Relaxed structures: PtCo3SnS2

In PtCo3SnS2, every Sn atom was replaced by Si or Ge. Each began in the structure of PtCo3SnS2, and the atoms and the lattice relaxed within its symmetry.

PtCo3GeS2 (R-3m), held on the lattice of PtCo3SnS2, spin-polarized, relaxed in PBEsol (VASP):
{"group": "R-3m", "cell": {"a": 5.171, "c": 13.083}, "sites": [["Co", "9d", 0, 0.5, 0.5], ["Ge", "3b", 0, 0, 0.5], ["Pt", "3a", 0, 0, 0], ["S", "6c", 0, 0, 0.2843]]}
